Computed properties of Mg2PbGe3Sn2Se8 (C2/m)

Mg2PbGe3Sn2Se8 was modelled from MgPb2SnSe4 (Cmmm; itself made from PbSe by substitution) by replacing 75% of the Pb by Ge in an ordered pattern.

VASP relaxed the cell in r2SCAN, with PBE PAW potentials (Mg, Ge_d, Se, Sn_d, Pb_d), a 500 eV cutoff, Gaussian smearing of 0.02 eV. That geometry also served for the hybrid HSE06 (VASP). A copy was also relaxed with PBEsol (GPAW) and the machine-learned potential PET-OMat-S.

Computing times, on virtual CPUs of a shared Intel Xeon server
Method | k-points | One run
r2SCAN (VASP) | 5×5×5 | not given
r2SCAN (GPAW) | 5×5×5 | 24 min on 8 CPUs
PBEsol (GPAW) | 5×5×5 | 6.4 min on 8 CPUs
HSE06 (VASP) | 3×3×3 | not given
PET-OMat-S | n/a | under 1 s on 1 CPU
One run is the wall time to compute the 16-atom cell from scratch, at fixed geometry with those k-points, plus any analysis of its bands, orbitals and charges, which differs between methods.

A machine-learned potential finds that this structure, once disturbed, distorts and gains at least 13 meV per atom. Spin-orbit coupling is left out of the properties listed below, though the crystal holds Pb.

Monoclinic, C2/m (No. 12), with a = 14.101 Å, b = 8.152 Å, c = 8.189 Å, β = 125.0°
Mg 4e (1/4, 1/4, 0)
Se 8j (0.4903, 0.259, 0.231), 4i (0.2410, 0, 0.221), 4i (0.7499, 0, 0.231)
Sn 4f (1/4, 1/4, 1/2)
Ge 2b (0, 1/2, 0), 2a (0, 0, 0), 2c (0, 0, 1/2)
Pb 2d (0, 1/2, 1/2)

Mg has 6 Se at 2.78 Å; Sn has 6 Se at 3.00 to 3.01 Å; Ge has 6 Se at 2.79 to 2.90 Å.

Property | r2SCAN | HSE06 | PBEsol | PET-OMat-S
Band gap (eV) | 0.08 | 0.27 | 0.00 | n/a
Formation energy (eV/atom) | −0.557 | n/a | −0.545 | −0.527
Volume per atom (Å³) | 24.09 | n/a | 23.37 | 24.64
Bulk modulus (GPa) | n/a | n/a | n/a | 53

The r2SCAN gap is so narrow that the bands may be crossed or inverted.

At 0 K, PET-OMat-S finds it unstable, with imaginary vibration at the zone centre (down to 111i cm⁻¹).